Relaxed structures: La2O3

In La2O3, one O atom in 27 (4-fold site) was replaced by H, Se or Br. All runs used one cell of 45 atoms, in which the atoms and the lattice relaxed.

La2O3 (P-3m1), relaxed in r2SCAN+D3(BJ)-ATM:
{"group": "P-3m1", "cell": {"a": 3.93, "c": 6.096}, "sites": [["La", "2d", "1/3", "2/3", 0.2455], ["O", "1a", 0, 0, 0], ["O", "2d", "1/3", "2/3", 0.6465]]}

H substituting for O (4-fold site) in La2O3 (P-3m1), 1 in 27, spin-polarized, relaxed in r2SCAN:
{"group": "R3m", "cell": {"a": 11.813, "c": 18.347}, "sites": [["H", "3a", 0, 0, 0.1005], ["La", "3a", 0, 0, 0.3056], ["La", "3a", 0, 0, 0.6368], ["La", "3a", 0, 0, 0.9653], ["La", "9b", 0.2205, 0.4409, 0.8091], ["La", "9b", 0.2213, 0.4427, 0.1405], ["La", "9b", 0.2217, 0.4434, 0.472], ["La", "18c", 0.0028, 0.3357, 0.6385], ["O", "3a", 0, 0, 0.4413], ["O", "3a", 0, 0, 0.7701], ["O", "9b", 0.105, 0.5525, 0.2235], ["O", "9b", 0.106, 0.2121, 0.2188], ["O", "9b", 0.1103, 0.5551, 0.555], ["O", "9b", 0.216, 0.108, 0.0099], ["O", "9b", 0.2216, 0.4432, 0.338], ["O", "9b", 0.2219, 0.4439, 0.0078], ["O", "18c", 0.0003, 0.3327, 0.771]]}

H substituting for O (4-fold site) in La2O3 (P-3m1), 1 in 27, spin-polarized, relaxed in PBEsol:
{"group": "R3m", "cell": {"a": 11.715, "c": 18.121}, "sites": [["H", "3a", 0, 0, 0.0999], ["La", "3a", 0, 0, 0.3053], ["La", "3a", 0, 0, 0.6365], ["La", "3a", 0, 0, 0.9647], ["La", "9b", 0.2205, 0.441, 0.8094], ["La", "9b", 0.2213, 0.4426, 0.1409], ["La", "9b", 0.2217, 0.4434, 0.4722], ["La", "18c", 0.0029, 0.3358, 0.6381], ["O", "3a", 0, 0, 0.4411], ["O", "3a", 0, 0, 0.7699], ["O", "9b", 0.1048, 0.5524, 0.2235], ["O", "9b", 0.1063, 0.2125, 0.2189], ["O", "9b", 0.1101, 0.5551, 0.5549], ["O", "9b", 0.2158, 0.1079, 0.0104], ["O", "9b", 0.2217, 0.4433, 0.3382], ["O", "9b", 0.222, 0.4439, 0.008], ["O", "18c", 0.0003, 0.3328, 0.7707]]}

H substituting for O (4-fold site) in La2O3 (P-3m1), 1 in 27, spin-polarized, relaxed in r2SCAN+D3(BJ)-ATM:
{"group": "R3m", "cell": {"a": 11.795, "c": 18.258}, "sites": [["H", "3a", 0, 0, 0.1005], ["La", "3a", 0, 0, 0.3056], ["La", "3a", 0, 0, 0.6366], ["La", "3a", 0, 0, 0.9651], ["La", "9b", 0.2206, 0.4411, 0.8092], ["La", "9b", 0.2213, 0.4427, 0.1408], ["La", "9b", 0.2217, 0.4434, 0.4722], ["La", "18c", 0.0027, 0.3356, 0.6383], ["O", "3a", 0, 0, 0.4414], ["O", "3a", 0, 0, 0.7702], ["O", "9b", 0.1054, 0.5527, 0.2234], ["O", "9b", 0.1061, 0.2123, 0.2189], ["O", "9b", 0.1103, 0.5551, 0.5549], ["O", "9b", 0.2161, 0.108, 0.0097], ["O", "9b", 0.2216, 0.4432, 0.3378], ["O", "9b", 0.2219, 0.4438, 0.0076], ["O", "18c", 0.0003, 0.3327, 0.7712]]}

Se substituting for O (4-fold site) in La2O3 (P-3m1), 1 in 27, relaxed in r2SCAN:
{"group": "R3m", "cell": {"a": 12.028, "c": 18.474}, "sites": [["La", "3a", 0, 0, 0.303], ["La", "3a", 0, 0, 0.6388], ["La", "3a", 0, 0, 0.9703], ["La", "9b", 0.2014, 0.4027, 0.8044], ["La", "9b", 0.2194, 0.1097, 0.808], ["La", "9b", 0.2199, 0.1099, 0.4714], ["La", "18c", 0.0098, 0.3377, 0.3036], ["O", "3a", 0, 0, 0.4338], ["O", "3a", 0, 0, 0.7743], ["O", "9b", 0.0628, 0.5314, 0.8959], ["O", "9b", 0.1075, 0.2149, 0.8833], ["O", "9b", 0.108, 0.216, 0.5567], ["O", "9b", 0.2148, 0.1074, 0.6796], ["O", "9b", 0.2205, 0.1103, 0.3322], ["O", "9b", 0.2213, 0.4426, 0.6724], ["O", "18c", 0.0013, 0.3406, 0.1025], ["Se", "3a", 0, 0, 0.1316]]}

Se substituting for O (4-fold site) in La2O3 (P-3m1), 1 in 27, relaxed in PBEsol:
{"group": "R3m", "cell": {"a": 11.93, "c": 18.22}, "sites": [["La", "3a", 0, 0, 0.3022], ["La", "3a", 0, 0, 0.6384], ["La", "3a", 0, 0, 0.9702], ["La", "9b", 0.2016, 0.4031, 0.8048], ["La", "9b", 0.2193, 0.1096, 0.8083], ["La", "9b", 0.2198, 0.1099, 0.4713], ["La", "18c", 0.0097, 0.3376, 0.3034], ["O", "3a", 0, 0, 0.4336], ["O", "3a", 0, 0, 0.7737], ["O", "9b", 0.0654, 0.5327, 0.8958], ["O", "9b", 0.107, 0.2141, 0.8836], ["O", "9b", 0.1079, 0.2158, 0.5567], ["O", "9b", 0.2153, 0.1076, 0.6792], ["O", "9b", 0.2208, 0.1104, 0.3327], ["O", "9b", 0.2211, 0.4423, 0.6729], ["O", "18c", 0.0015, 0.3408, 0.1025], ["Se", "3a", 0, 0, 0.1306]]}

Se substituting for O (4-fold site) in La2O3 (P-3m1), 1 in 27, relaxed in r2SCAN+D3(BJ)-ATM:
{"group": "R3m", "cell": {"a": 12.003, "c": 18.376}, "sites": [["La", "3a", 0, 0, 0.3021], ["La", "3a", 0, 0, 0.6387], ["La", "3a", 0, 0, 0.9697], ["La", "9b", 0.2016, 0.4033, 0.8049], ["La", "9b", 0.2197, 0.1098, 0.4715], ["La", "9b", 0.2198, 0.1099, 0.8083], ["La", "18c", 0.0093, 0.3374, 0.3034], ["O", "3a", 0, 0, 0.4336], ["O", "3a", 0, 0, 0.7746], ["O", "9b", 0.0656, 0.5328, 0.8958], ["O", "9b", 0.1075, 0.2151, 0.884], ["O", "9b", 0.1079, 0.2158, 0.5562], ["O", "9b", 0.215, 0.1075, 0.6793], ["O", "9b", 0.2207, 0.1103, 0.3324], ["O", "9b", 0.221, 0.4421, 0.6722], ["O", "18c", 0.0013, 0.3405, 0.1027], ["Se", "3a", 0, 0, 0.1301]]}

Br substituting for O (4-fold site) in La2O3 (P-3m1), 1 in 27, spin-polarized, relaxed in r2SCAN:
{"group": "R3m", "cell": {"a": 12.023, "c": 18.434}, "sites": [["Br", "3a", 0, 0, 0.1294], ["La", "3a", 0, 0, 0.3045], ["La", "3a", 0, 0, 0.639], ["La", "3a", 0, 0, 0.9651], ["La", "9b", 0.1998, 0.3996, 0.8066], ["La", "9b", 0.2201, 0.11, 0.8061], ["La", "9b", 0.2207, 0.1104, 0.472], ["La", "18c", 0.0084, 0.338, 0.3041], ["O", "3a", 0, 0, 0.4342], ["O", "3a", 0, 0, 0.7735], ["O", "9b", 0.0726, 0.5363, 0.8941], ["O", "9b", 0.1071, 0.2141, 0.8834], ["O", "9b", 0.1089, 0.2178, 0.5571], ["O", "9b", 0.2177, 0.1088, 0.6775], ["O", "9b", 0.219, 0.1095, 0.007], ["O", "9b", 0.222, 0.111, 0.3332], ["O", "18c", 0.002, 0.34, 0.1032]]}

Br substituting for O (4-fold site) in La2O3 (P-3m1), 1 in 27, spin-polarized, relaxed in PBEsol:
{"group": "R3m", "cell": {"a": 11.922, "c": 18.176}, "sites": [["Br", "3a", 0, 0, 0.1283], ["La", "3a", 0, 0, 0.3036], ["La", "3a", 0, 0, 0.6385], ["La", "3a", 0, 0, 0.9651], ["La", "9b", 0.2002, 0.4003, 0.807], ["La", "9b", 0.2199, 0.11, 0.8064], ["La", "9b", 0.2207, 0.1103, 0.4718], ["La", "18c", 0.0082, 0.3381, 0.3038], ["O", "3a", 0, 0, 0.4341], ["O", "3a", 0, 0, 0.7732], ["O", "9b", 0.0753, 0.5377, 0.8939], ["O", "9b", 0.1067, 0.2134, 0.8838], ["O", "9b", 0.1089, 0.2178, 0.5572], ["O", "9b", 0.2183, 0.1091, 0.6771], ["O", "9b", 0.2194, 0.1097, 0.0077], ["O", "9b", 0.2222, 0.1111, 0.3337], ["O", "18c", 0.002, 0.3401, 0.1031]]}

Br substituting for O (4-fold site) in La2O3 (P-3m1), 1 in 27, spin-polarized, relaxed in r2SCAN+D3(BJ)-ATM:
{"group": "R3m", "cell": {"a": 11.997, "c": 18.331}, "sites": [["Br", "3a", 0, 0, 0.1278], ["La", "3a", 0, 0, 0.3035], ["La", "3a", 0, 0, 0.6387], ["La", "3a", 0, 0, 0.9646], ["La", "9b", 0.2002, 0.4003, 0.8072], ["La", "9b", 0.2204, 0.1102, 0.8063], ["La", "9b", 0.2206, 0.1103, 0.4719], ["La", "18c", 0.008, 0.3378, 0.304], ["O", "3a", 0, 0, 0.434], ["O", "3a", 0, 0, 0.774], ["O", "9b", 0.0756, 0.5378, 0.8938], ["O", "9b", 0.1072, 0.2144, 0.8841], ["O", "9b", 0.1087, 0.2175, 0.5569], ["O", "9b", 0.218, 0.109, 0.6772], ["O", "9b", 0.2194, 0.1097, 0.0069], ["O", "9b", 0.2222, 0.4444, 0], ["O", "18c", 0.002, 0.3399, 0.1034]]}
